Crystal record: LaSrMg4 (F-43m)

This crystal was derived from BaSrMg4 (F-43m) by replacing Ba by La.

r2SCAN: meta-GGA DFT (our DFT code), gave the structure
PBEsol: plane-wave DFT (our DFT code), relaxed for itself

Computing times, on virtual CPUs of a shared AMD EPYC server
Method | k-points | One run
r2SCAN (our DFT code) | 7×7×7 | 28 s on 1 CPU
PBEsol (our DFT code) | 7×7×7 | 20 s on 1 CPU
SCAN (GPAW) | 7×7×7 | not given
mBEEF (VASP) | 7×7×7 | not given
HSE06 (our DFT code) | 6×6×6 | 65 s on 4 CPUs
One run is the wall time to compute the 6-atom cell from scratch, at fixed geometry with those k-points, plus any analysis of its bands, orbitals and charges, which differs between methods.

The plasma energy is the unscreened one, from the bands' slopes on the Fermi surface, which was sampled on a fine grid of its own, and not on the k-mesh. It is not the plasmon's energy, which is shifted by transitions between bands. Among metals that have been measured, Drude fits to optical data mostly come within 10% of such values for simple and noble metals. They are up to about 40% lower for transition metals and their compounds, and lower still for strongly correlated ones. The resistivity is only the part that phonons cause in a perfect, ordered crystal, by the Boltzmann equation with harmonic phonons and no thermal expansion. In tests, half of 74 compounds measured 1.1 to 2 times r2SCAN's value, or 1.2 to 2.1 times PBEsol's, in part from their defects. A quarter measured more, carbides often several times as much, and a few about a third less than was computed.

data_LaSrMg4
_symmetry_space_group_name_H-M 'F-43m'
_symmetry_Int_Tables_number 216
_cell_length_a 8.937
_cell_length_b 8.937
_cell_length_c 8.937
_cell_angle_alpha 90
_cell_angle_beta 90
_cell_angle_gamma 90
loop_
_atom_site_label
_atom_site_fract_x
_atom_site_fract_y
_atom_site_fract_z
Mg1 0.1263 0.1263 0.6263
Sr1 0.25 0.25 0.25
La1 0 0 0

Property | r2SCAN | PBEsol
Formation energy (eV/atom) | −0.116 | −0.090
Volume per atom (Å³) | 29.74 | 28.75
Resistivity from phonons at 300 K (mean over directions), in μΩ cm | 38.6 | 40.7
Drude plasma energy (mean over directions), in eV | 2.99 | 2.94

It has no band gap in r2SCAN, and the states at the Fermi level are mainly La d and Mg p. It has none in HSE06 either.

At 0 K, r2SCAN finds no imaginary vibration in a supercell of 48 atoms.